Relaxed structures from a DFT study of Ir on Zr's site in ZrSiO4 (I41/amd)

They can include metastable forms and reference structures, such as a clean host or a free molecule. Learned potentials proposed many of the starting structures, and made any amorphous part.

A periodic cell (IrO64Si16Zr15, net moment 1 μB), relaxed in HSE06:
96
Lattice="6.6226 -6.6226 5.988 6.6226 6.6226 5.988 -6.6226 -6.6226 5.988" pbc="T T T"
O -1.216 -1.66 2.658
O 1.216 -1.66 2.659
Si 0 -1.66 3.728
Zr 3.32 1.651 3.748
O 3.357 -2.873 4.168
O 3.357 -0.446 4.167
O 0 -2.87 4.812
O 0 -0.45 4.811
Zr 0 -4.954 5.259
Si 3.411 -1.659 5.253
O -4.533 -4.964 5.658
O -2.1 -4.963 5.669
O 2.101 -4.962 5.669
O 4.534 -4.964 5.658
O 2.1 1.643 5.668
O 4.534 1.645 5.658
O 2.157 -1.659 6.312
O 4.627 -1.659 6.34
Si -3.323 -4.965 6.739
Si 3.323 -4.965 6.739
Zr -0.001 -1.657 6.702
Si 3.322 1.646 6.739
Zr 6.623 4.963 6.731
O 0 -3.732 7.135
O 0 -6.162 7.173
O 6.623 -6.113 7.156
O 6.623 -3.646 7.206
Ir 6.624 -1.661 7.228
O 6.623 0.327 7.206
O 6.622 2.794 7.156
O -3.319 -6.18 7.819
O 3.319 -6.179 7.819
O -3.337 -3.745 7.812
O 3.337 -3.746 7.811
O 3.337 0.427 7.812
O 3.319 2.86 7.818
Zr -3.298 -8.283 8.235
Zr 3.299 -8.282 8.239
Si 0 -4.936 8.232
Zr 3.26 -1.66 8.226
Si 6.623 -4.927 8.253
Si 6.623 1.609 8.254
O -1.216 -8.282 8.626
O 1.216 -8.282 8.626
O -1.204 -1.66 8.639
O 1.204 -1.66 8.639
O 5.389 -1.659 8.759
O 7.858 -1.66 8.76
O -1.23 -4.889 9.282
O 1.231 -4.889 9.282
O 5.408 -4.94 9.328
O 7.838 -4.941 9.328
O 5.406 1.621 9.328
O 7.839 1.622 9.328
Si 0 -8.282 9.738
Zr 3.304 -4.972 9.736
Si 0 -1.66 9.74
Zr 3.302 1.654 9.736
Zr 9.943 1.654 9.735
Si 6.623 -1.66 9.861
O 3.265 -9.496 10.156
O 3.265 -7.067 10.156
O 3.305 -2.871 10.152
O 9.941 -2.871 10.152
O 3.305 -0.448 10.152
O 9.941 -0.447 10.152
O 0 -9.615 10.611
O 0 -6.949 10.611
O 0 -2.87 10.819
O 0 -0.449 10.818
O 6.623 -2.889 10.87
O 6.623 -0.43 10.87
Zr 0.001 -11.541 11.186
Si 3.211 -8.282 11.24
Zr 0 -5.022 11.185
Zr 6.621 -4.989 11.249
Si 3.304 -1.659 11.234
Si 9.942 -1.659 11.234
O 2.089 -4.978 11.646
O 4.522 -4.979 11.657
O 1.995 -8.282 12.327
O 4.464 -8.282 12.3
O 2.091 -1.659 12.31
O 4.526 -1.659 12.303
O 8.72 -1.659 12.303
O 11.154 -1.659 12.311
Si 3.3 -4.976 12.727
Zr 6.622 -1.66 12.792
O 6.623 -6.209 13.123
O 6.623 -3.779 13.161
O 3.285 -6.196 13.799
O 3.303 -3.762 13.807
Zr 3.364 -8.282 14.216
Si 6.623 -5.005 14.219
O 5.393 -5.052 15.271
O 7.852 -5.052 15.27

A periodic cell (IrO64Si16Zr15, charge -1), relaxed in HSE06:
96
Lattice="6.6226 -6.6226 5.988 6.6226 6.6226 5.988 -6.6226 -6.6226 5.988" pbc="T T T"
O -1.22 -1.659 2.668
O 1.22 -1.659 2.668
Si 0 -1.66 3.733
Zr 3.32 1.652 3.747
O 3.34 -2.872 4.165
O 3.341 -0.446 4.165
O 0 -2.871 4.814
O 0 -0.448 4.815
Zr 0 -4.958 5.252
Si 3.386 -1.659 5.256
O -4.524 -4.974 5.655
O -2.095 -4.965 5.671
O 2.096 -4.965 5.671
O 4.523 -4.973 5.655
O 2.096 1.646 5.671
O 4.524 1.655 5.655
O 2.125 -1.659 6.304
O 4.574 -1.659 6.347
Si -3.319 -4.968 6.739
Si 3.319 -4.968 6.739
Zr 0 -1.66 6.719
Si 3.319 1.65 6.739
Zr 6.623 4.963 6.727
O 0 -3.741 7.14
O 0 -6.167 7.174
O 6.623 -6.161 7.175
O 6.623 -3.711 7.181
Ir 6.624 -1.659 7.214
O 6.623 0.393 7.18
O 6.623 2.844 7.175
O -3.318 -6.184 7.816
O 3.317 -6.184 7.816
O -3.325 -3.754 7.815
O 3.325 -3.754 7.815
O 3.325 0.435 7.815
O 3.317 2.866 7.815
Zr -3.299 -8.282 8.239
Zr 3.299 -8.282 8.239
Si 0 -4.944 8.239
Si 6.623 -4.942 8.243
Zr 3.29 -1.659 8.213
Si 6.623 1.624 8.242
O -1.217 -8.283 8.621
O 1.217 -8.283 8.621
O -1.209 -1.66 8.643
O 1.209 -1.66 8.643
O 5.365 -1.661 8.779
O 7.881 -1.661 8.78
O 5.408 -4.954 9.329
O 7.837 -4.954 9.33
O -1.233 -4.9 9.285
O 1.233 -4.9 9.285
O 5.409 1.635 9.329
O 7.837 1.636 9.329
Si 0 -8.282 9.735
Zr 3.302 -4.97 9.736
Si 0 -1.659 9.74
Zr 3.303 1.651 9.735
Zr 9.943 1.651 9.734
Si 6.623 -1.66 9.833
O 3.283 -9.495 10.153
O 3.282 -7.068 10.153
O 3.299 -2.876 10.155
O 9.947 -2.876 10.154
O 3.3 -0.443 10.154
O 9.946 -0.443 10.154
O 0 -9.619 10.599
O 0 -6.945 10.597
O 0 -2.875 10.816
O 0 -0.444 10.816
O 6.622 -2.886 10.866
O 6.623 -0.433 10.864
Zr 0 -11.521 11.219
Si 3.237 -8.282 11.243
Zr 0 -5.044 11.219
Zr 6.623 -4.983 11.242
Si 3.303 -1.659 11.227
Si 9.942 -1.659 11.227
O 2.099 -4.968 11.644
O 4.528 -4.977 11.659
O 2.048 -8.281 12.335
O 4.498 -8.282 12.292
O 2.096 -1.659 12.311
O 4.525 -1.659 12.297
O 8.721 -1.659 12.297
O 11.149 -1.659 12.312
Si 3.304 -4.973 12.727
Zr 6.623 -1.659 12.778
O 6.623 -6.201 13.128
O 6.623 -3.774 13.163
O 3.297 -6.188 13.803
O 3.305 -3.757 13.803
Zr 3.333 -8.282 14.2
Si 6.623 -4.998 14.227
O 5.39 -5.041 15.273
O 7.856 -5.041 15.273

A periodic cell (IrO64Si16Zr15, charge -2, net moment 1 μB), relaxed in HSE06:
96
Lattice="6.6226 -6.6226 5.988 6.6226 6.6226 5.988 -6.6226 -6.6226 5.988" pbc="T T T"
O -1.234 -1.66 2.672
O 1.202 -1.66 2.667
Si -0.017 -1.66 3.739
Zr 3.327 1.657 3.755
O 3.279 -2.872 4.151
O 3.279 -0.446 4.151
O -0.026 -2.885 4.798
O -0.025 -0.434 4.798
Zr -0.002 -4.971 5.249
Si 3.26 -1.659 5.246
O -4.512 -4.974 5.651
O -2.092 -4.954 5.671
O 2.094 -4.972 5.674
O 4.527 -4.944 5.67
O 4.527 1.625 5.67
O 2.094 1.653 5.674
O 1.988 -1.659 6.265
O 4.386 -1.658 6.369
Si -3.314 -4.961 6.74
Si 3.315 -4.966 6.742
Zr -0.028 -1.659 6.742
Si 3.315 1.647 6.742
Zr 6.615 4.964 6.735
O -0.008 -3.751 7.143
O 6.7 -3.751 7.141
O 6.699 0.434 7.141
O 0.001 -6.173 7.182
O 6.624 -6.18 7.187
Ir 6.792 -1.659 7.168
O 6.623 2.861 7.186
O -3.318 -6.179 7.811
O 3.319 -6.186 7.812
O -3.317 -3.753 7.824
O 3.294 -3.764 7.826
O 3.294 0.446 7.827
O 3.319 2.868 7.812
Zr -3.314 -8.282 8.236
Zr 3.29 -8.281 8.235
Si 0.001 -4.949 8.243
Si 6.64 -4.941 8.234
Zr 3.326 -1.66 8.193
Si 6.64 1.623 8.235
O -1.232 -8.282 8.624
O 1.207 -8.283 8.616
O -1.212 -1.659 8.659
O 1.212 -1.659 8.66
O 5.364 -1.659 8.762
O 8.061 -1.66 9.081
O -1.233 -4.907 9.288
O 1.234 -4.9 9.29
O 5.412 -4.939 9.31
O 7.844 -4.944 9.334
O 5.412 1.621 9.31
O 7.844 1.626 9.334
Si -0.011 -8.282 9.731
Zr 3.307 -4.96 9.73
Si 0.003 -1.66 9.748
Zr 3.306 1.642 9.733
Zr 9.949 1.647 9.745
Si 6.623 -1.659 9.803
O 3.291 -9.496 10.146
O 3.291 -7.067 10.146
O 3.305 -2.883 10.17
O 10.043 -2.9 10.2
O 3.305 -0.436 10.169
O 10.043 -0.418 10.199
O -0.004 -9.62 10.587
O -0.004 -6.944 10.586
O -0.002 -2.876 10.826
O -0.002 -0.442 10.825
O 6.56 -2.883 10.873
O 6.561 -0.435 10.873
Zr 0.006 -11.52 11.231
Si 3.278 -8.282 11.235
Zr 0.006 -5.044 11.227
Zr 6.62 -4.971 11.237
Si 3.302 -1.659 11.229
Si 9.961 -1.659 11.235
O 2.111 -4.967 11.639
O 4.53 -4.988 11.659
O 2.117 -8.281 12.344
O 4.531 -8.282 12.274
O 2.089 -1.659 12.311
O 4.507 -1.658 12.316
O 8.722 -1.659 12.286
O 11.15 -1.659 12.34
Si 3.309 -4.98 12.729
Zr 6.609 -1.659 12.754
O 6.615 -6.19 13.131
O 6.624 -3.768 13.169
O 3.306 -6.187 13.813
O 3.304 -3.762 13.8
Zr 3.307 -8.282 14.243
Si 6.623 -4.992 14.23
O 5.391 -5.033 15.276
O 7.855 -5.04 15.278

A periodic cell (IrO64Si16Zr15, charge -3), relaxed in HSE06:
96
Lattice="6.6226 -6.6226 5.988 6.6226 6.6226 5.988 -6.6226 -6.6226 5.988" pbc="T T T"
O -1.229 -1.612 2.717
O 1.23 -1.612 2.716
Si 0.001 -1.61 3.773
Zr 3.319 1.667 3.761
O 3.325 -2.875 4.139
O 3.333 -0.436 4.187
O 0 -0.389 4.844
O 0 -2.82 4.853
Si 3.336 -1.678 5.243
Zr 0.001 -4.92 5.261
O -4.535 -4.925 5.674
O -2.102 -4.949 5.686
O 2.104 -4.948 5.686
O 4.537 -4.925 5.675
O 2.109 1.644 5.677
O 4.521 1.703 5.657
Ir 6.625 -1.961 6.098
O 4.561 -1.789 6.287
O 2.122 -1.633 6.319
Si 3.327 1.65 6.747
Si -3.321 -4.947 6.752
Si 3.322 -4.947 6.752
Zr 0.001 -1.549 6.791
Zr 6.622 5.023 6.756
O 6.624 -3.763 7.122
O 6.623 0.597 7.127
O 6.623 -6.179 7.249
O 0.002 -6.119 7.158
O 0 -3.696 7.182
O 6.623 3.001 7.228
O -3.336 -6.171 7.818
O 3.336 -6.171 7.818
O -3.301 -3.75 7.843
O 3.303 -3.75 7.842
O 3.419 0.421 7.793
O 3.283 2.864 7.821
Zr 3.29 -8.267 8.248
Zr 3.4 -1.657 8.249
Si 6.623 1.728 8.243
Zr -3.289 -8.266 8.25
Si 0.001 -4.918 8.252
Si 6.623 -4.915 8.258
O -1.225 -8.162 8.646
O 1.225 -8.172 8.649
O -1.217 -1.611 8.672
O 1.218 -1.61 8.672
O 5.305 -1.656 8.849
O 7.94 -1.658 8.849
O -1.226 -4.944 9.309
O 1.227 -4.944 9.31
O 5.401 -4.901 9.333
O 7.845 -4.901 9.333
O 5.413 1.714 9.342
O 7.833 1.715 9.342
O -0.014 -10.096 9.648
Zr 3.304 -4.956 9.747
Si 6.623 -1.624 9.745
Zr 3.295 1.628 9.732
Zr 9.952 1.627 9.733
Si -0.002 -8.432 9.762
Si 0 -1.607 9.759
O 3.301 -9.496 10.128
O 3.29 -7.059 10.174
O 3.265 -2.879 10.19
O 9.981 -2.88 10.191
O 3.305 -0.428 10.199
O 9.938 -0.428 10.199
O 0.001 -7.018 10.724
O 0 -2.842 10.821
O 6.623 -0.394 10.84
O 6.622 -2.829 10.864
O 0.002 -0.412 10.878
Zr 0.001 -11.466 11.231
Si 3.289 -8.3 11.232
Si 3.304 -1.656 11.246
Si 9.941 -1.656 11.247
Zr 0 -4.995 11.295
Zr 6.624 -4.914 11.291
O 2.103 -4.917 11.644
O 4.514 -4.981 11.665
O 2.064 -8.412 12.276
O 4.503 -8.254 12.308
O 4.524 -1.65 12.315
O 8.721 -1.651 12.316
O 2.106 -1.647 12.341
O 11.141 -1.645 12.34
Si 3.296 -4.974 12.735
Zr 6.623 -1.6 12.745
O 6.621 -3.716 13.132
O 6.625 -6.082 13.15
O 3.201 -6.202 13.78
O 3.343 -3.759 13.808
Zr 3.224 -8.279 14.239
Si 6.62 -4.831 14.356
O 5.3 -5.306 15.228
O 7.943 -5.293 15.232

A periodic cell (IrO64Si16Zr15, charge +1, net moment 2 μB), relaxed in HSE06:
96
Lattice="6.6226 -6.6226 5.988 6.6226 6.6226 5.988 -6.6226 -6.6226 5.988" pbc="T T T"
O -1.219 -1.663 2.665
O 1.219 -1.662 2.665
Si 0 -1.664 3.732
Zr 3.323 1.65 3.751
O 3.384 -2.875 4.185
O 3.394 -0.446 4.182
O 0 -2.873 4.818
O -0.001 -0.46 4.826
Zr 0 -4.962 5.255
Si 3.444 -1.659 5.257
O -4.536 -4.971 5.663
O -2.102 -4.959 5.666
O 2.102 -4.96 5.666
O 4.537 -4.97 5.663
O 2.099 1.64 5.669
O 4.532 1.653 5.658
O 2.209 -1.657 6.329
O 4.705 -1.659 6.351
Si -3.323 -4.964 6.743
Si 3.323 -4.964 6.742
Zr 0 -1.66 6.699
Si 3.322 1.647 6.741
Zr 6.623 4.954 6.739
O 6.623 -6.12 7.147
O 0.001 -3.726 7.128
Ir 6.624 -1.702 7.107
O 0 -6.163 7.172
O 6.624 -3.67 7.177
O 6.622 0.297 7.159
O 6.623 2.773 7.153
O -3.311 -6.177 7.827
O 3.312 -6.177 7.827
O -3.354 -3.735 7.808
O 3.352 -3.735 7.808
O 3.339 0.42 7.812
O 3.32 2.858 7.827
Zr -3.294 -8.283 8.239
Zr 3.294 -8.283 8.239
Si 0 -4.93 8.226
Si 6.623 1.577 8.24
Si 6.623 -4.948 8.257
Zr 3.241 -1.659 8.259
O -1.211 -8.306 8.632
O 1.211 -8.307 8.633
O -1.201 -1.66 8.64
O 1.202 -1.659 8.64
O 5.436 -1.661 8.687
O 7.811 -1.659 8.689
O -1.232 -4.868 9.276
O 1.232 -4.869 9.277
O 5.406 -4.946 9.323
O 7.84 -4.949 9.323
O 5.408 1.596 9.316
O 7.837 1.595 9.316
Si 0 -8.261 9.739
Zr 3.301 -4.972 9.738
Si 0 -1.653 9.743
Zr 3.307 1.657 9.739
Zr 9.938 1.657 9.739
Si 6.623 -1.665 9.842
O 3.239 -9.497 10.174
O 3.229 -7.069 10.171
O 3.322 -2.864 10.15
O 9.923 -2.864 10.15
O 3.314 -0.45 10.151
O 9.933 -0.45 10.151
O 0 -6.919 10.594
O -0.001 -9.52 10.744
O 0.001 -2.858 10.825
O 6.624 -2.892 10.846
O 0 -0.438 10.814
O 6.622 -0.44 10.851
Zr 0 -11.558 11.189
Si 3.179 -8.282 11.246
Zr -0.001 -4.995 11.177
Zr 6.622 -4.99 11.248
Si 3.308 -1.658 11.242
Si 9.938 -1.658 11.242
O 2.091 -4.97 11.646
O 4.523 -4.983 11.657
O 1.915 -8.282 12.337
O 4.412 -8.28 12.319
O 2.091 -1.659 12.312
O 4.528 -1.658 12.31
O 8.718 -1.657 12.31
O 11.155 -1.66 12.312
Si 3.301 -4.976 12.729
Zr 6.622 -1.663 12.79
O 6.623 -6.214 13.139
O 6.622 -3.781 13.144
O 3.283 -6.203 13.8
O 3.302 -3.765 13.816
Zr 3.385 -8.281 14.249
Si 6.623 -4.994 14.218
O 5.402 -5.01 15.285
O 7.843 -5.009 15.285

A periodic cell (IrO64Si16Zr15, charge +2, net moment 3 μB), relaxed in HSE06:
96
Lattice="6.6226 -6.6226 5.988 6.6226 6.6226 5.988 -6.6226 -6.6226 5.988" pbc="T T T"
O -1.209 -1.66 2.667
O 1.221 -1.659 2.678
Si 0.004 -1.664 3.75
Zr 3.321 1.645 3.756
O 3.392 -2.877 4.192
O 3.408 -0.449 4.194
O 0 -2.88 4.824
O 0 -0.451 4.833
Zr -0.001 -4.978 5.237
Si 3.434 -1.664 5.266
O -2.105 -4.971 5.66
O 2.105 -4.969 5.656
O 4.545 -4.964 5.673
O -4.549 -4.946 5.675
O 2.099 1.644 5.66
O 4.534 1.658 5.667
O 2.205 -1.66 6.331
O 4.682 -1.671 6.407
Si -3.32 -4.964 6.745
Si 3.316 -4.97 6.745
Zr 0.017 -1.66 6.715
Ir 6.706 -1.742 6.745
Si 3.314 1.649 6.743
Zr 6.626 4.944 6.774
O 6.621 -6.102 7.143
O -0.001 -3.741 7.141
O 6.649 -3.643 7.119
O 6.634 0.281 7.083
O 0.004 -6.181 7.167
O 6.623 2.758 7.158
O -3.312 -6.178 7.83
O 3.313 -6.186 7.827
O -3.335 -3.733 7.813
O 3.317 -3.75 7.818
O 3.305 0.43 7.82
O 3.318 2.863 7.827
Zr -3.305 -8.284 8.241
Zr 3.312 -8.286 8.238
Si 0 -4.951 8.227
Si 6.629 -4.922 8.25
Si 6.628 1.53 8.224
Zr 3.267 -1.661 8.271
O 7.695 -1.618 8.546
O 1.194 -1.664 8.641
O -1.207 -8.296 8.653
O 1.217 -8.323 8.664
O -1.213 -1.663 8.659
O 5.322 -1.694 8.744
O -1.217 -4.926 9.305
O 1.215 -4.929 9.305
O 5.408 -4.91 9.3
O 7.846 -4.93 9.303
O 5.409 1.555 9.292
O 7.842 1.572 9.295
Si 0.001 -8.227 9.713
Zr 3.303 -4.959 9.742
Si 0 -1.66 9.738
Zr 3.319 1.641 9.732
Zr 9.925 1.661 9.734
Si 6.568 -1.66 9.763
O 9.902 -2.86 10.148
O 3.271 -9.506 10.174
O 3.25 -7.066 10.175
O 3.271 -2.873 10.17
O 9.921 -0.452 10.153
O 3.266 -0.443 10.172
O 0.034 -6.981 10.733
O 0.003 -2.853 10.835
O 6.666 -2.877 10.81
O 6.638 -0.451 10.823
O 0.003 -0.447 10.818
O -0.042 -9.354 10.93
Zr -0.002 -11.654 11.19
Si 3.263 -8.287 11.225
Zr 6.623 -4.971 11.242
Zr 0.003 -4.925 11.206
Si 9.932 -1.658 11.248
Si 3.292 -1.66 11.251
O 4.528 -4.973 11.65
O 2.089 -4.976 11.659
O 4.442 -8.281 12.333
O 2.08 -1.658 12.333
O 4.524 -1.661 12.308
O 8.726 -1.654 12.33
O 11.163 -1.662 12.307
O 1.984 -8.308 12.356
Si 3.311 -4.975 12.731
Zr 6.625 -1.664 12.73
O 6.619 -3.761 13.135
O 6.626 -6.2 13.158
O 3.305 -6.205 13.8
O 3.31 -3.763 13.82
Si 6.621 -4.969 14.216
Zr 3.372 -8.278 14.275
O 5.416 -4.957 15.313
O 7.823 -4.939 15.316

A periodic cell (IrO64Si16Zr15, charge +2, net moment 1 μB), relaxed in DD-RSH-CAM:
96
Lattice="6.6226 -6.6226 5.988 6.6226 6.6226 5.988 -6.6226 -6.6226 5.988" pbc="T T T"
O -1.212 -1.67 2.673
O 1.212 -1.671 2.672
Si 0 -1.675 3.741
Zr 3.336 1.656 3.752
O 3.393 -2.877 4.198
O 3.419 -0.455 4.192
O 0 -2.878 4.817
O 0 -0.479 4.841
Zr 0 -4.973 5.241
Si 3.443 -1.665 5.251
O -4.543 -4.97 5.675
O -2.115 -4.966 5.656
O 2.114 -4.966 5.657
O 4.543 -4.97 5.676
O 2.101 1.641 5.669
O 4.516 1.667 5.658
O 2.246 -1.657 6.341
O 4.711 -1.667 6.392
Si -3.321 -4.966 6.744
Si 3.32 -4.966 6.745
Zr 0.001 -1.667 6.701
Si 3.314 1.649 6.743
Zr 6.622 4.918 6.765
Ir 6.623 -1.808 6.935
O 6.623 -6.144 7.146
O 0 -3.733 7.108
O 6.622 -3.722 7.139
O 6.623 0.25 7.095
O 0 -6.164 7.18
O 6.623 2.736 7.161
O -3.303 -6.172 7.829
O 3.303 -6.172 7.83
O -3.359 -3.739 7.804
O 3.359 -3.739 7.804
O 3.319 0.429 7.817
O 3.316 2.851 7.835
Zr -3.296 -8.284 8.247
Zr 3.295 -8.284 8.242
Si 0 -4.916 8.22
Si 6.623 1.505 8.21
Si 6.623 -4.989 8.265
Zr 3.232 -1.659 8.277
O -1.194 -1.663 8.642
O 1.195 -1.663 8.642
O 5.489 -1.689 8.592
O 7.757 -1.688 8.593
O -1.201 -8.343 8.671
O 1.201 -8.343 8.672
O 5.41 -4.962 9.313
O 7.835 -4.962 9.312
O -1.23 -4.815 9.263
O 1.229 -4.815 9.263
O 5.419 1.551 9.296
O 7.827 1.551 9.295
Si 0 -8.138 9.738
Zr 3.285 -4.967 9.738
Si 0 -1.657 9.736
Zr 3.323 1.651 9.736
Zr 9.923 1.651 9.737
Si 6.623 -1.681 9.791
O 3.346 -2.851 10.149
O 9.9 -2.85 10.149
O 3.23 -9.499 10.186
O 3.205 -7.079 10.179
O 3.318 -0.46 10.153
O 9.928 -0.461 10.153
O 0 -6.784 10.503
O 6.622 -2.893 10.811
O 0 -2.829 10.838
O 6.622 -0.47 10.816
O 0 -0.443 10.804
O 0 -9.202 11.038
Zr -0.001 -11.67 11.201
Si 3.18 -8.287 11.24
Zr 0 -4.937 11.186
Si 3.314 -1.658 11.248
Si 9.931 -1.658 11.249
Zr 6.624 -4.993 11.25
O 2.108 -4.956 11.646
O 4.523 -4.982 11.657
O 4.377 -8.279 12.329
O 2.1 -1.664 12.314
O 4.523 -1.659 12.324
O 8.721 -1.658 12.323
O 11.147 -1.664 12.313
O 1.911 -8.29 12.38
Si 3.309 -4.975 12.731
Zr 6.624 -1.671 12.78
O 6.622 -3.78 13.134
O 6.623 -6.199 13.169
O 3.304 -6.193 13.806
O 3.307 -3.772 13.822
Si 6.623 -4.969 14.224
Zr 3.391 -8.282 14.265
O 5.429 -4.944 15.323
O 7.817 -4.944 15.324

A periodic cell (IrO64Si16Zr15, charge +1), relaxed in DD-RSH-CAM:
96
Lattice="6.6226 -6.6226 5.988 6.6226 6.6226 5.988 -6.6226 -6.6226 5.988" pbc="T T T"
O -1.211 -1.668 2.675
O 1.212 -1.668 2.675
Si 0 -1.673 3.745
Zr 3.331 1.655 3.751
O 3.368 -2.876 4.195
O 3.396 -0.46 4.189
O 0 -2.88 4.817
O 0 -0.477 4.844
Zr 0 -4.975 5.235
Si 3.424 -1.667 5.261
O -4.525 -4.989 5.668
O -2.106 -4.972 5.66
O 2.105 -4.973 5.66
O 4.525 -4.99 5.668
O 2.096 1.643 5.672
O 4.509 1.675 5.656
O 2.204 -1.657 6.336
O 4.644 -1.671 6.389
Si -3.313 -4.974 6.744
Si 3.313 -4.975 6.744
Zr 0 -1.665 6.716
Si 3.311 1.653 6.743
Zr 6.623 4.926 6.75
Ir 6.625 -1.802 6.936
O 6.622 -3.79 7.132
O 0 -3.74 7.112
O 6.622 0.315 7.089
O 0 -6.17 7.185
O 6.623 -6.178 7.155
O 6.623 2.779 7.17
O -3.299 -6.181 7.827
O 3.299 -6.181 7.828
O -3.343 -3.754 7.808
O 3.343 -3.754 7.807
O 3.306 0.439 7.82
O 3.315 2.856 7.831
Zr 3.298 -8.289 8.247
Si 0 -4.922 8.227
Si 6.623 1.529 8.204
Zr -3.298 -8.288 8.252
Si 6.623 -4.991 8.254
Zr 3.26 -1.662 8.252
O -1.2 -1.659 8.646
O 1.2 -1.659 8.646
O 5.479 -1.691 8.593
O 7.766 -1.691 8.594
O -1.201 -8.345 8.676
O 1.2 -8.344 8.677
O 5.413 -4.983 9.318
O 7.832 -4.983 9.318
O -1.232 -4.825 9.266
O 1.231 -4.825 9.266
O 5.42 1.573 9.298
O 7.825 1.573 9.298
Zr 3.29 -4.968 9.739
Si 0 -1.648 9.735
Zr 3.322 1.651 9.736
Zr 9.924 1.651 9.737
Si 0 -8.148 9.751
Si 6.622 -1.683 9.775
O 3.351 -2.855 10.145
O 9.895 -2.853 10.144
O 3.329 -0.46 10.148
O 9.917 -0.462 10.148
O 3.255 -9.497 10.182
O 3.227 -7.084 10.176
O -0.001 -6.783 10.499
O 6.622 -2.892 10.806
O 0 -2.828 10.833
O 6.622 -0.47 10.808
O 0 -0.431 10.801
O -0.001 -9.201 11.048
Zr 0 -11.637 11.234
Zr 6.624 -4.99 11.242
Zr 0 -4.944 11.205
Si 3.32 -1.66 11.24
Si 9.926 -1.66 11.242
Si 3.2 -8.289 11.25
O 2.114 -4.948 11.644
O 4.527 -4.98 11.66
O 4.42 -8.279 12.323
O 2.106 -1.664 12.308
O 4.526 -1.66 12.32
O 8.718 -1.659 12.32
O 11.141 -1.663 12.308
O 1.979 -8.294 12.377
Si 3.312 -4.971 12.73
Zr 6.623 -1.673 12.773
O 6.623 -3.775 13.138
O 6.623 -6.189 13.178
O 3.317 -6.184 13.809
O 3.308 -3.767 13.818
Zr 3.363 -8.286 14.237
Si 6.623 -4.96 14.236
O 5.426 -4.926 15.331
O 7.819 -4.926 15.331

A periodic cell (IrO64Si16Zr15, net moment 1 μB), relaxed in DD-RSH-CAM:
96
Lattice="6.6226 -6.6226 5.988 6.6226 6.6226 5.988 -6.6226 -6.6226 5.988" pbc="T T T"
O -1.207 -1.659 2.654
O 1.207 -1.659 2.654
Si 0 -1.659 3.726
Zr 3.321 1.65 3.747
O 3.349 -2.866 4.167
O 3.35 -0.453 4.168
O 0 -2.861 4.81
O -0.001 -0.457 4.811
Zr 0 -4.954 5.263
Si 3.401 -1.66 5.253
O -4.525 -4.959 5.658
O -2.108 -4.963 5.668
O 2.107 -4.963 5.669
O 4.525 -4.959 5.658
O 2.108 1.644 5.668
O 4.525 1.64 5.658
O 2.152 -1.659 6.31
O 4.595 -1.661 6.351
Si -3.322 -4.964 6.738
Si 3.322 -4.965 6.738
Zr 0.001 -1.661 6.708
Si 3.323 1.646 6.739
Zr 6.622 4.963 6.722
O 0 -3.739 7.137
O 0 -6.153 7.171
O 6.623 -6.094 7.153
O 6.621 -3.633 7.222
Ir 6.624 -1.659 7.235
O 6.626 0.314 7.222
O 6.623 2.776 7.153
O -3.322 -6.172 7.817
O 3.322 -6.173 7.817
O -3.33 -3.754 7.812
O 3.33 -3.754 7.812
O 3.329 0.435 7.812
O 3.322 2.853 7.818
Zr -3.295 -8.281 8.239
Zr 3.295 -8.282 8.235
Si 0 -4.938 8.23
Zr 3.255 -1.659 8.222
Si 6.623 -4.919 8.254
Si 6.623 1.6 8.252
O -1.208 -8.283 8.622
O 1.208 -8.283 8.623
O -1.198 -1.659 8.642
O 1.198 -1.659 8.642
O 5.407 -1.654 8.754
O 7.839 -1.666 8.755
O -1.22 -4.894 9.285
O 1.22 -4.894 9.285
O 5.415 -4.94 9.328
O 7.83 -4.939 9.328
O 5.417 1.62 9.328
O 7.829 1.621 9.328
Si 0 -8.282 9.734
Zr 3.301 -4.973 9.733
Si 0 -1.66 9.742
Zr 3.302 1.654 9.735
Zr 9.943 1.654 9.737
Si 6.622 -1.66 9.867
O 3.308 -2.865 10.15
O 3.306 -0.453 10.15
O 9.938 -0.454 10.149
O 3.273 -9.487 10.156
O 3.274 -7.077 10.155
O 9.94 -2.866 10.151
O 0 -9.605 10.611
O 0 -6.959 10.611
O 0.001 -2.865 10.817
O 0 -0.453 10.816
O 6.619 -2.881 10.873
O 6.625 -0.438 10.873
Zr -0.001 -11.53 11.186
Si 3.222 -8.282 11.242
Zr 0 -5.035 11.185
Zr 6.624 -4.987 11.248
Si 3.304 -1.659 11.229
Si 9.942 -1.659 11.23
O 2.098 -4.982 11.645
O 4.515 -4.98 11.656
O 2.026 -8.281 12.339
O 4.471 -8.281 12.298
O 2.099 -1.66 12.307
O 4.515 -1.659 12.301
O 8.73 -1.66 12.3
O 11.148 -1.659 12.306
Si 3.3 -4.977 12.726
Zr 6.623 -1.658 12.798
O 6.623 -6.202 13.124
O 6.623 -3.789 13.158
O 3.293 -6.187 13.801
O 3.302 -3.769 13.805
Zr 3.368 -8.283 14.211
Si 6.623 -5.004 14.219
O 5.402 -5.047 15.272
O 7.843 -5.047 15.273
